Relaxed structures: Zr3FeCu

Films of Zr3FeCu with (100) faces were cut to different thicknesses. Each has the bulk's composition, and bare surfaces. Indices refer to the conventional cell of the ordered crystal (C2/m). The in-plane lattice was held at the bulk's, and all atoms relaxed.

Zr3FeCu (C2/m), relaxed in PBEsol:
{"group": "C2/m", "cell": {"a": 8.962, "b": 5.622, "c": 8.093, "beta": 118.95}, "sites": [["Cu", "4h", 0, 0.2958, 0.5], ["Fe", "4g", 0, 0.2581, 0], ["Zr", "4i", 0.0321, 0, 0.2628], ["Zr", "4i", 0.1956, 0.5, 0.8788], ["Zr", "4i", 0.1998, 0.5, 0.2981]]}

The (100) surface of Zr3FeCu (C2/m), 3.9 Å film, relaxed in r2SCAN:
10
Lattice="5.7029 0 0 0 8.3044 0 0 0 16.1342" pbc="T T F"
Zr 0 4.345 6.691
Zr 0 7.823 6.697
Zr 2.851 4.118 8.022
Cu 1.189 1.925 8.067
Cu 4.514 1.925 8.067
Fe 1.336 6.077 8.067
Fe 4.367 6.077 8.067
Zr 2.851 8.037 8.112
Zr 0 4.332 9.437
Zr 0 7.81 9.443

The (100) surface of Zr3FeCu (C2/m), 3.9 Å film, relaxed in PBEsol:
10
Lattice="5.6221 0 0 0 8.0927 0 0 0 16.1342" pbc="T T F"
Zr 0 4.219 6.678
Zr 0 7.668 6.712
Zr 2.811 3.993 7.939
Cu 1.178 1.876 8.067
Cu 4.444 1.876 8.067
Fe 1.316 5.922 8.067
Fe 4.306 5.922 8.067
Zr 2.811 7.851 8.195
Zr 0 4.177 9.422
Zr 0 7.626 9.456

The (100) surface of Zr3FeCu (C2/m), 7.8 Å film, relaxed in r2SCAN:
20
Lattice="5.7029 0 0 0 8.3044 0 0 0 20.0548" pbc="T T F"
Zr 0 4.455 6.589
Zr 0 7.797 6.69
Zr 2.851 3.973 7.779
Fe 1.35 6.061 7.822
Fe 4.353 6.061 7.822
Cu 1.141 1.858 8.27
Cu 4.562 1.858 8.27
Zr 2.851 8.023 8.293
Zr 0 4.276 9.602
Zr 0 7.57 9.648
Zr 2.851 2.357 10.407
Zr 2.851 5.652 10.453
Zr 0 1.904 11.762
Cu 1.71 8.07 11.785
Cu 3.993 8.07 11.785
Fe 1.502 3.867 12.233
Fe 4.201 3.867 12.233
Zr 0 5.955 12.276
Zr 2.851 2.131 13.365
Zr 2.851 5.472 13.466

The (100) surface of Zr3FeCu (C2/m), 7.8 Å film, relaxed in PBEsol:
20
Lattice="5.6221 0 0 0 8.0927 0 0 0 20.0548" pbc="T T F"
Zr 0 4.257 6.645
Zr 0 7.625 6.693
Zr 2.811 3.861 7.813
Fe 1.326 5.903 7.845
Fe 4.296 5.903 7.845
Cu 1.135 1.818 8.211
Cu 4.487 1.818 8.211
Zr 2.811 7.839 8.226
Zr 0 4.117 9.634
Zr 0 7.455 9.636
Zr 2.811 2.22 10.419
Zr 2.811 5.558 10.42
Zr 0 1.836 11.829
Cu 1.676 7.856 11.843
Cu 3.946 7.856 11.843
Fe 1.485 3.772 12.21
Fe 4.137 3.772 12.21
Zr 0 5.813 12.242
Zr 2.811 2.05 13.362
Zr 2.811 5.418 13.409

The (100) surface of Zr3FeCu (C2/m), 11.8 Å film, relaxed in r2SCAN:
30
Lattice="5.7029 0 0 0 8.3044 0 0 0 23.9754" pbc="T T F"
Zr 0 4.43 6.629
Zr 0 7.806 6.748
Zr 2.851 3.986 7.723
Fe 1.355 6.091 7.886
Fe 4.348 6.091 7.886
Cu 1.145 1.888 8.241
Cu 4.558 1.888 8.241
Zr 2.851 8.078 8.353
Zr 0 4.287 9.597
Zr 0 7.577 9.712
Zr 2.851 2.364 10.428
Zr 2.851 5.672 10.406
Zr 0 1.845 11.666
Fe 1.463 3.85 11.988
Fe 4.24 3.85 11.988
Cu 1.697 8.003 11.988
Cu 4.006 8.003 11.988
Zr 0 5.856 12.309
Zr 2.851 5.337 13.547
Zr 2.851 2.029 13.569
Zr 0 0.124 14.264
Zr 0 3.413 14.378
Zr 2.851 7.928 15.622
Cu 1.145 5.813 15.735
Cu 4.558 5.813 15.735
Fe 1.355 1.609 16.09
Fe 4.348 1.609 16.09
Zr 2.851 3.715 16.253
Zr 0 8.2 17.227
Zr 0 3.271 17.347

The (100) surface of Zr3FeCu (C2/m), 11.8 Å film, relaxed in PBEsol:
30
Lattice="5.6221 0 0 0 8.0927 0 0 0 23.9754" pbc="T T F"
Zr 0 4.23 6.641
Zr 0 7.613 6.74
Zr 2.811 3.846 7.755
Fe 1.335 5.898 7.874
Fe 4.287 5.898 7.874
Cu 1.139 1.812 8.212
Cu 4.483 1.812 8.212
Zr 2.811 7.846 8.3
Zr 0 4.12 9.584
Zr 0 7.445 9.685
Zr 2.811 2.213 10.442
Zr 2.811 5.546 10.396
Zr 0 1.793 11.736
Fe 1.464 3.752 11.988
Fe 4.159 3.752 11.988
Cu 1.662 7.799 11.988
Cu 3.96 7.799 11.988
Zr 0 5.712 12.239
Zr 2.811 5.291 13.534
Zr 2.811 1.959 13.58
Zr 0 0.059 14.29
Zr 0 3.384 14.391
Zr 2.811 7.751 15.675
Cu 1.139 5.693 15.763
Cu 4.483 5.693 15.763
Fe 1.335 1.606 16.102
Fe 4.287 1.606 16.102
Zr 2.811 3.659 16.22
Zr 0 7.985 17.236
Zr 0 3.275 17.334

The (100) surface of Zr3FeCu (C2/m), 15.7 Å film, relaxed in r2SCAN:
40
Lattice="5.7029 0 0 0 8.3044 0 0 0 27.896" pbc="T T F"
Zr 0 4.421 6.644
Zr 0 7.801 6.756
Zr 2.851 3.973 7.756
Fe 1.356 6.077 7.899
Fe 4.347 6.077 7.899
Cu 1.143 1.874 8.274
Cu 4.56 1.874 8.274
Zr 2.851 8.063 8.352
Zr 0 4.295 9.609
Zr 0 7.579 9.707
Zr 2.851 2.354 10.444
Zr 2.851 5.666 10.438
Zr 0 1.846 11.643
Fe 1.454 3.878 12.014
Fe 4.249 3.878 12.014
Cu 1.699 8.018 11.976
Cu 4.004 8.018 11.976
Zr 0 5.897 12.344
Zr 2.851 2.033 13.543
Zr 2.851 5.336 13.593
Zr 0 0.138 14.303
Zr 0 3.441 14.353
Zr 2.851 7.882 15.552
Fe 1.397 1.596 15.882
Fe 4.306 1.596 15.882
Cu 1.153 5.761 15.92
Cu 4.55 5.761 15.92
Zr 2.851 3.628 16.253
Zr 0 3.12 17.452
Zr 0 8.113 17.458
Zr 2.851 6.199 18.189
Zr 2.851 1.179 18.287
Zr 0 5.715 19.544
Cu 1.708 3.6 19.622
Cu 3.994 3.6 19.622
Fe 1.496 7.701 19.997
Fe 4.207 7.701 19.997
Zr 0 1.501 20.14
Zr 2.851 5.977 21.14
Zr 2.851 1.053 21.252

The (100) surface of Zr3FeCu (C2/m), 15.7 Å film, relaxed in PBEsol:
40
Lattice="5.6221 0 0 0 8.0927 0 0 0 27.896" pbc="T T F"
Zr 0 4.233 6.639
Zr 0 7.611 6.732
Zr 2.811 3.841 7.773
Fe 1.334 5.888 7.872
Fe 4.288 5.888 7.872
Cu 1.139 1.802 8.214
Cu 4.484 1.802 8.214
Zr 2.811 7.835 8.279
Zr 0 4.11 9.582
Zr 0 7.445 9.668
Zr 2.811 2.199 10.437
Zr 2.811 5.547 10.406
Zr 0 1.787 11.732
Fe 1.457 3.767 12
Fe 4.165 3.767 12
Cu 1.662 7.801 11.967
Cu 3.961 7.801 11.967
Zr 0 5.736 12.237
Zr 2.811 1.922 13.525
Zr 2.811 5.285 13.566
Zr 0 0.049 14.33
Zr 0 3.412 14.371
Zr 2.811 7.691 15.66
Fe 1.354 1.567 15.896
Fe 4.268 1.567 15.896
Cu 1.149 5.626 15.929
Cu 4.473 5.626 15.929
Zr 2.811 3.547 16.164
Zr 0 3.135 17.459
Zr 0 7.88 17.49
Zr 2.811 5.982 18.228
Zr 2.811 1.225 18.314
Zr 0 5.592 19.617
Cu 1.672 3.532 19.682
Cu 3.95 3.532 19.682
Fe 1.477 7.539 20.024
Fe 4.145 7.539 20.024
Zr 0 1.494 20.123
Zr 2.811 5.816 21.164
Zr 2.811 1.101 21.257
